Computed properties of Mg2ZnBN3 (I4/mmm)

Mg2ZnBN3 was modelled from Mg3BN3 (Pmmm) by replacing 33.3% of the Mg by Zn in an ordered pattern.

r2SCAN: meta-GGA DFT (VASP), gave the structure
HSE06: hybrid DFT (VASP), at the r2SCAN geometry
PBEsol: plane-wave DFT (VASP), relaxed for itself
MACE-MPA-0: machine-learned potential, relaxed for itself

Computing times, on virtual CPUs of a shared Intel Xeon server
Method | k-points | One run
r2SCAN (VASP) | 8×8×8 | 4 min on 4 CPUs
PBEsol (VASP) | 8×8×8 | 3 min on 1 CPU
HSE06 (VASP) | 8×8×8 | 40 min on 16 CPUs
MACE-MPA-0 | n/a | under 1 s on 1 CPU
One run is the wall time to compute the 14-atom cell from scratch, at fixed geometry with those k-points, plus any analysis of its bands, orbitals and charges, which differs between methods. HSE06 (VASP) takes its exact exchange from every second k-point along each axis.

Optical values are for the mean permittivity over polarisations, from direct transitions, broadened by 0.1 eV or more, and lack excitons, local fields and phonons. They have a k-mesh of their own (12×12×12), which can leave them a few per cent off. The onset of absorption is not the band gap. In tests on known crystals, it was typically 23% too low in PBEsol and 8% too low in r2SCAN. In tests on transparent crystals, the index at 589 nm was typically 11% too high in PBEsol and 6% too high in r2SCAN.

Property | r2SCAN | HSE06 | PBEsol | MACE-MPA-0
Band gap (eV) | 0.18 | 0.90 | 0.00 | n/a
Formation energy (eV/atom) | −0.762 | n/a | −0.648 | −0.575
Volume per atom (Å³) | 10.48 | n/a | 10.45 | 10.83
Onset of strong absorption (10 per μm), in eV | 3.75 | n/a | n/a | n/a
Reflectance at 589 nm (%) | 16.4 | n/a | 18.6 | n/a
Refractive index at 589 nm | 2.36 | n/a | 2.51 | n/a

At 0 K, MACE-MPA-0 finds it unstable, with imaginary vibration in a supercell of 56 atoms (down to 190i cm⁻¹). Its r2SCAN energy of mixing from Mg3BN3 and Zn3BN3 in the P4/mmm structure is −17 meV/atom.

The crystal is tetragonal (I4/mmm). Its primitive cell in POSCAR format:
Mg2ZnBN3
1.0
-3.0725 3.0725 0
-3.0725 -3.0725 0
3.0725 0 7.773
B N Mg Zn
2 6 4 2
Direct
0.25 0.25 0.5
0.75 0.75 0.5
0 0.5 0
0.5 0 0
0.1637 0.1637 0.3274
0.6637 0.6637 0.3274
0.3363 0.3363 0.6726
0.8363 0.8363 0.6726
0 0 0
0.5 0.5 0
0.6297 0.1297 0.2594
0.3703 0.8703 0.7406
0.1251 0.6251 0.2502
0.8749 0.3749 0.7498